Computed properties of PdGeO3 (C2/m)

PdGeO3 was modelled from PdGeS3 (C2/m) by replacing S by O.

Method
The geometry is from r2SCAN+rVV10 (VASP, 520 eV cutoff) under symmetry constraints. Single-point runs followed with the hybrid HSE06 (VASP). Values from rev-vdW-DF2 (VASP) follow a separate relaxation.

Computing times, on virtual CPUs of a shared Intel Xeon server
Method | k-points | One run
r2SCAN+rVV10 (VASP) | 8×8×4 | 2.8 min on 4 CPUs
rev-vdW-DF2 (VASP) | 8×8×4 | 2.1 min on 2 CPUs
MVS (VASP) | 8×8×4 | 6.5 min on 1 CPU
ωB97X (VASP) | 5×5×2 | 12 min on 16 CPUs
HSE06 (VASP) | 5×5×2 | 13 min on 16 CPUs
One run is the wall time to compute the 10-atom cell from scratch, at fixed geometry with those k-points, plus any analysis of its bands, orbitals and charges, which differs between methods.

The cell's proportions changed by 22% as it relaxed. Optical values are for the mean permittivity over polarisations, from direct transitions, broadened by 0.1 eV or more, and lack excitons, local fields and phonons. They have a k-mesh of their own (12×12×6), which can leave them a few per cent off. For HSE06 they come from the transitions of r2SCAN+rVV10, all moved by the difference between the direct gaps, which can jump by a few tenths of an eV where that gap changes its k-point or its bands. The onset of absorption is not the band gap. In tests on known crystals, it was typically 23% too low in PBEsol and 8% too low in r2SCAN, but 9% too high with the hybrid HSE06.

Properties
Property | Method and value
Band gap (eV) | r2SCAN+rVV10 gives 0.84, HSE06 gives 2.41, rev-vdW-DF2 gives 0.58
Formation energy (eV/atom) | r2SCAN+rVV10 gives −1.251, rev-vdW-DF2 gives −1.171
Volume per atom (Å³) | r2SCAN+rVV10 gives 12.04, rev-vdW-DF2 gives 12.52
Onset of strong absorption (10 per μm), in eV | r2SCAN+rVV10 gives 4.16, HSE06 gives 4.37, rev-vdW-DF2 gives 3.57

In r2SCAN+rVV10 the gap is indirect; the valence edge is mainly Pd d; the conduction edge is mainly Pd d and O p. ωB97X typically makes a semiconductor's gap 4.2 eV too wide. The hybrid ωB97X in the program VASP disagrees on the band gap, giving 7.80 eV.

Structure
data_PdGeO3
_symmetry_space_group_name_H-M 'C2/m'
_symmetry_Int_Tables_number 12
_cell_length_a 12.336
_cell_length_b 3.051
_cell_length_c 6.554
_cell_angle_alpha 90
_cell_angle_beta 102.49
_cell_angle_gamma 90
loop_
_atom_site_label
_atom_site_fract_x
_atom_site_fract_y
_atom_site_fract_z
O1 0.8449 0 0.0309
O2 0.3349 0 0.3895
O3 0.5379 0 0.2176
Ge1 0.3893 0 0.1574
Pd1 0.1027 0 0.4135